Crystal record: RbSnP (P3m1)

RbSnP was modelled from NaSnP (P3m1) by replacing Na by Rb.

We optimised the atoms and lattice with plane-wave r2SCAN in VASP, keeping the symmetry. We then ran the hybrid HSE06 (VASP) on the result.

Computing times, on virtual CPUs of a shared Intel Xeon server
Method | k-points | One run
r2SCAN (VASP) | 9×9×5 | not given
TASK (GPAW) | 9×9×5 | 52 s on 2 CPUs
LAK (VASP) | 9×9×5 | not given
ωB97X (VASP) | 5×5×3 | not given
HSE06 (VASP) | 5×5×3 | not given
RPA@r2SCAN (VASP) | n/a | not given
One run is the wall time to compute the 3-atom cell from scratch, at fixed geometry with those k-points, plus any analysis of its bands, orbitals and charges, which differs between methods. The RPA's time for a cell covers about twenty starts of its program, on the primitive cell and several k-meshes, which count as one run.

The formation energy's elemental references include orthorhombic P. A mobility here is the drift mobility that phonons alone allow, with no impurities, defects or alloy disorder; a Hall mobility can be 0.6 to 2 times that. It is from the Boltzmann equation at the r2SCAN geometry, with bands fitted to a separate HSE06 run and spin–orbit coupling added. The phonons and couplings are PBEsol's, as the program for them takes no meta-GGA. The phonons are adjusted to match the speeds of sound and zone-centre vibrations of r2SCAN (VASP), and PBEsol's permittivity is lowered by a rule tuned to measured ones. In tests with r2SCAN the mobility was 0.7 to 1.2 times the highest measured one for the purest crystals (Si, Ge, GaAs and InP). Across 33 crystals this ratio was typically 1.3, as it was with PBEsol, and between 0.8 and 5 in four cases out of five. A change of under about 10% can be numerical.

data_RbSnP
_symmetry_space_group_name_H-M 'P3m1'
_symmetry_Int_Tables_number 156
_cell_length_a 4.044
_cell_length_b 4.044
_cell_length_c 6.72
_cell_angle_alpha 90
_cell_angle_beta 90
_cell_angle_gamma 120
loop_
_atom_site_label
_atom_site_fract_x
_atom_site_fract_y
_atom_site_fract_z
Rb1 0 0 0.0093
P1 0.6667 0.3333 0.6547
Sn1 0.3333 0.6667 0.4683

Property | Method and value
Band gap (eV) | r2SCAN gives 0.97, HSE06 gives 1.18
Formation energy (eV/atom) | r2SCAN gives −0.414
Volume per atom (Å³) | r2SCAN gives 31.72
Electron mobility at 300 K (mean over directions), in cm²/(V s) | r2SCAN gives 748

In r2SCAN the conduction edge is mainly P s, Sn s and Sn p. ωB97X typically makes a semiconductor's gap 4.2 eV too wide. The hybrid ωB97X in the program VASP disagrees on the band gap, giving 5.24 eV. TASK in the program GPAW disagrees on the band gap, giving 1.78 eV.

At 0 K, r2SCAN finds no imaginary vibration at the zone centre. The RPA's numerical error is about 5 meV per atom in a crystal with a clear gap and 15 in one without, or at times three times that, so it doesn't resolve smaller differences. In RPA@r2SCAN (VASP), at the r2SCAN geometry, this crystal's formation energy from the elements is −0.415 eV/atom.